Relaxed structures: TaNbCN

In TaNbCN, one C atom in 9 was replaced by B, O or S. All runs used one cell of 36 atoms, in which the atoms and the lattice relaxed.

B substituting for C in TaNbCN (P3m1), 1 in 9, relaxed in PBEsol (Quantum ESPRESSO):
{"group": "R3m", "cell": {"a": 8.951, "c": 17.126}, "sites": [["B", "3a", 0, 0, 0.0552], ["C", "3a", 0, 0, 0.3894], ["C", "3a", 0, 0, 0.7225], ["C", "18c", 0.0013, 0.3338, 0.3893], ["N", "3a", 0, 0, 0.2226], ["N", "3a", 0, 0, 0.5549], ["N", "3a", 0, 0, 0.888], ["N", "18c", 0.001, 0.3336, 0.2217], ["Nb", "9b", 0.2207, 0.4413, 0.6393], ["Nb", "9b", 0.2218, 0.1109, 0.3065], ["Nb", "9b", 0.2222, 0.4444, 0.3065], ["Ta", "9b", 0.221, 0.4419, 0.8053], ["Ta", "9b", 0.2219, 0.111, 0.8048], ["Ta", "9b", 0.2221, 0.4442, 0.1383]]}

O substituting for C in TaNbCN (P3m1), 1 in 9, relaxed in PBEsol (Quantum ESPRESSO):
{"group": "R3m", "cell": {"a": 8.907, "c": 17.139}, "sites": [["C", "3a", 0, 0, 0.3891], ["C", "3a", 0, 0, 0.7222], ["C", "18c", 0.0023, 0.3352, 0.7225], ["N", "3a", 0, 0, 0.2205], ["N", "3a", 0, 0, 0.5549], ["N", "3a", 0, 0, 0.8893], ["N", "18c", 0.0013, 0.3343, 0.5551], ["Nb", "9b", 0.2213, 0.4427, 0.6385], ["Nb", "9b", 0.2219, 0.4437, 0.9731], ["Nb", "9b", 0.222, 0.111, 0.6395], ["O", "3a", 0, 0, 0.057], ["Ta", "9b", 0.2207, 0.4414, 0.8064], ["Ta", "9b", 0.2216, 0.1108, 0.8048], ["Ta", "9b", 0.222, 0.444, 0.1381]]}

S substituting for C in TaNbCN (P3m1), 1 in 9, relaxed in PBEsol (Quantum ESPRESSO):
{"group": "R3m", "cell": {"a": 8.973, "c": 17.266}, "sites": [["C", "3a", 0, 0, 0.3896], ["C", "3a", 0, 0, 0.7219], ["C", "18c", 0, 0.3337, 0.3893], ["N", "3a", 0, 0, 0.2233], ["N", "3a", 0, 0, 0.5547], ["N", "3a", 0, 0, 0.8872], ["N", "18c", 0.0016, 0.3346, 0.2217], ["Nb", "9b", 0.2166, 0.4332, 0.6361], ["Nb", "9b", 0.2219, 0.1109, 0.6397], ["Nb", "9b", 0.222, 0.111, 0.3072], ["S", "3a", 0, 0, 0.0554], ["Ta", "9b", 0.2166, 0.4332, 0.8088], ["Ta", "9b", 0.2213, 0.1107, 0.804], ["Ta", "9b", 0.2221, 0.1111, 0.4716]]}

S substituting for C in TaNbCN (P3m1), 1 in 9, relaxed in r2SCAN (VASP):
{"group": "R3m", "cell": {"a": 9.041, "c": 17.367}, "sites": [["C", "3a", 0, 0, 0.3899], ["C", "3a", 0, 0, 0.7219], ["C", "18c", 0.0004, 0.3333, 0.7227], ["N", "3a", 0, 0, 0.2236], ["N", "3a", 0, 0, 0.5545], ["N", "3a", 0, 0, 0.8869], ["N", "18c", 0.0014, 0.3345, 0.2215], ["Nb", "9b", 0.2164, 0.4328, 0.6363], ["Nb", "9b", 0.2218, 0.1109, 0.3076], ["Nb", "9b", 0.2218, 0.1109, 0.6399], ["S", "3a", 0, 0, 0.0555], ["Ta", "9b", 0.2163, 0.4326, 0.8086], ["Ta", "9b", 0.221, 0.1105, 0.8037], ["Ta", "9b", 0.2221, 0.111, 0.4713]]}
